Relaxed structures: LaTaN2O

Biaxial strain was applied to LaTaN2O in the (100) plane. Positive strain is tensile. The atoms and the rest of the lattice relaxed, so that the only stress is the imposed one.

LaTaN2O (Fmmm), +0.5% biaxial strain in the (100) plane, relaxed in HSE06 (VASP):
{"group": "Fmmm", "cell": {"a": 7.864, "b": 8.042, "c": 8.284}, "sites": [["La", "8i", 0, 0, 0.2461], ["N", "8f", 0.25, 0.25, 0.25], ["N", "8g", 0.1901, 0, 0], ["O", "8h", 0, 0.1886, 0.5], ["Ta", "8e", 0.25, 0.25, 0]]}

LaTaN2O (Fmmm), +0.5% biaxial strain in the (100) plane, relaxed in PBEsol (Quantum ESPRESSO):
{"group": "Fmmm", "cell": {"a": 7.834, "b": 8.013, "c": 8.29}, "sites": [["La", "8i", 0, 0, 0.2464], ["N", "8f", 0.25, 0.25, 0.25], ["N", "8g", 0.187, 0, 0], ["O", "8h", 0, 0.1853, 0.5], ["Ta", "8e", 0.25, 0.25, 0]]}

LaTaN2O (Fmmm), +0.5% biaxial strain in the (100) plane, relaxed in r2SCAN (VASP):
{"group": "Fmmm", "cell": {"a": 7.892, "b": 8.072, "c": 8.315}, "sites": [["La", "8i", 0, 0, 0.2461], ["N", "8f", 0.25, 0.25, 0.25], ["N", "8g", 0.1899, 0, 0], ["O", "8h", 0, 0.1886, 0.5], ["Ta", "8e", 0.25, 0.25, 0]]}

LaTaN2O (Fmmm), +1% biaxial strain in the (100) plane, relaxed in HSE06 (VASP):
{"group": "Fmmm", "cell": {"a": 7.842, "b": 8.082, "c": 8.325}, "sites": [["La", "8i", 0, 0, 0.2461], ["N", "8f", 0.25, 0.25, 0.25], ["N", "8g", 0.1908, 0, 0], ["O", "8h", 0, 0.1887, 0.5], ["Ta", "8e", 0.25, 0.25, 0]]}

LaTaN2O (Fmmm), +1% biaxial strain in the (100) plane, relaxed in PBEsol (Quantum ESPRESSO):
{"group": "Fmmm", "cell": {"a": 7.812, "b": 8.053, "c": 8.332}, "sites": [["La", "8i", 0, 0, 0.2464], ["N", "8f", 0.25, 0.25, 0.25], ["N", "8g", 0.1876, 0, 0], ["O", "8h", 0, 0.1851, 0.5], ["Ta", "8e", 0.25, 0.25, 0]]}

LaTaN2O (Fmmm), +1% biaxial strain in the (100) plane, relaxed in r2SCAN (VASP):
{"group": "Fmmm", "cell": {"a": 7.87, "b": 8.112, "c": 8.356}, "sites": [["La", "8i", 0, 0, 0.2461], ["N", "8f", 0.25, 0.25, 0.25], ["N", "8g", 0.1906, 0, 0], ["O", "8h", 0, 0.1886, 0.5], ["Ta", "8e", 0.25, 0.25, 0]]}

LaTaN2O (Fmmm), +1.5% biaxial strain in the (100) plane, relaxed in HSE06 (VASP):
{"group": "Fmmm", "cell": {"a": 7.821, "b": 8.122, "c": 8.366}, "sites": [["La", "8i", 0, 0, 0.2462], ["N", "8f", 0.25, 0.25, 0.25], ["N", "8g", 0.1914, 0, 0], ["O", "8h", 0, 0.1887, 0.5], ["Ta", "8e", 0.25, 0.25, 0]]}

LaTaN2O (Fmmm), +1.5% biaxial strain in the (100) plane, relaxed in PBEsol (Quantum ESPRESSO):
{"group": "Fmmm", "cell": {"a": 7.791, "b": 8.093, "c": 8.373}, "sites": [["La", "8i", 0, 0, 0.2464], ["N", "8f", 0.25, 0.25, 0.25], ["N", "8g", 0.1882, 0, 0], ["O", "8h", 0, 0.185, 0.5], ["Ta", "8e", 0.25, 0.25, 0]]}

LaTaN2O (Fmmm), +1.5% biaxial strain in the (100) plane, relaxed in r2SCAN (VASP):
{"group": "Fmmm", "cell": {"a": 7.849, "b": 8.152, "c": 8.398}, "sites": [["La", "8i", 0, 0, 0.2461], ["N", "8f", 0.25, 0.25, 0.25], ["N", "8g", 0.1911, 0, 0], ["O", "8h", 0, 0.1886, 0.5], ["Ta", "8e", 0.25, 0.25, 0]]}

LaTaN2O (Fmmm), +1.5% biaxial strain in the (100) plane, other dimensions held, relaxed in HSE06 (VASP):
{"group": "Fmmm", "cell": {"a": 7.887, "b": 8.122, "c": 8.366}, "sites": [["La", "8i", 0, 0, 0.2456], ["N", "8f", 0.25, 0.25, 0.25], ["N", "8g", 0.1916, 0, 0], ["O", "8h", 0, 0.19, 0.5], ["Ta", "8e", 0.25, 0.25, 0]]}

LaTaN2O (Fmmm), +1.5% biaxial strain in the (100) plane, other dimensions held, relaxed in PBEsol (Quantum ESPRESSO):
{"group": "Fmmm", "cell": {"a": 7.857, "b": 8.093, "c": 8.373}, "sites": [["La", "8i", 0, 0, 0.246], ["N", "8f", 0.25, 0.25, 0.25], ["N", "8g", 0.1884, 0, 0], ["O", "8h", 0, 0.1864, 0.5], ["Ta", "8e", 0.25, 0.25, 0]]}

LaTaN2O (Fmmm), +1.5% biaxial strain in the (100) plane, other dimensions held, relaxed in r2SCAN (VASP):
{"group": "Fmmm", "cell": {"a": 7.916, "b": 8.152, "c": 8.398}, "sites": [["La", "8i", 0, 0, 0.2457], ["N", "8f", 0.25, 0.25, 0.25], ["N", "8g", 0.1913, 0, 0], ["O", "8h", 0, 0.1899, 0.5], ["Ta", "8e", 0.25, 0.25, 0]]}
